Relaxed structures: ZrTiSiGe

In ZrTiSiGe, every Zr atom was replaced by Nb, Hf or Ta. Each began in the structure of ZrTiSiGe, and the atoms and the lattice relaxed within its symmetry.

NbTiSiGe (Pmm2), relaxed in PBEsol (GPAW):
{"group": "Pmm2", "cell": {"a": 3.578, "b": 3.766, "c": 4.579}, "sites": [["Ge", "1b", 0, 0.5, 0.5522], ["Nb", "1a", 0, 0, 0.0461], ["Si", "1d", 0.5, 0.5, 0.058], ["Ti", "1c", 0.5, 0, 0.5467]]}

HfTiSiGe (Pmmm), relaxed in PBEsol (GPAW):
{"group": "Pmmm", "cell": {"a": 3.749, "b": 3.806, "c": 4.58}, "sites": [["Ge", "1g", 0, 0.5, 0.5], ["Hf", "1a", 0, 0, 0], ["Si", "1f", 0.5, 0.5, 0], ["Ti", "1d", 0.5, 0, 0.5]]}

TaTiSiGe (Pmm2), unstable to distortion according to a learned potential, relaxed in PBEsol (GPAW):
{"group": "Pmm2", "cell": {"a": 3.574, "b": 3.762, "c": 4.593}, "sites": [["Ge", "1b", 0, 0.5, 0.5518], ["Si", "1d", 0.5, 0.5, 0.0551], ["Ta", "1a", 0, 0, 0.0479], ["Ti", "1c", 0.5, 0, 0.5481]]}

NbTiSiGe (Pmmm), held on the lattice of ZrTiSiGe, relaxed in PBEsol (GPAW):
{"group": "Pmmm", "cell": {"a": 3.769, "b": 3.825, "c": 4.577}, "sites": [["Ge", "1g", 0, 0.5, 0.5], ["Nb", "1a", 0, 0, 0], ["Si", "1f", 0.5, 0.5, 0], ["Ti", "1d", 0.5, 0, 0.5]]}
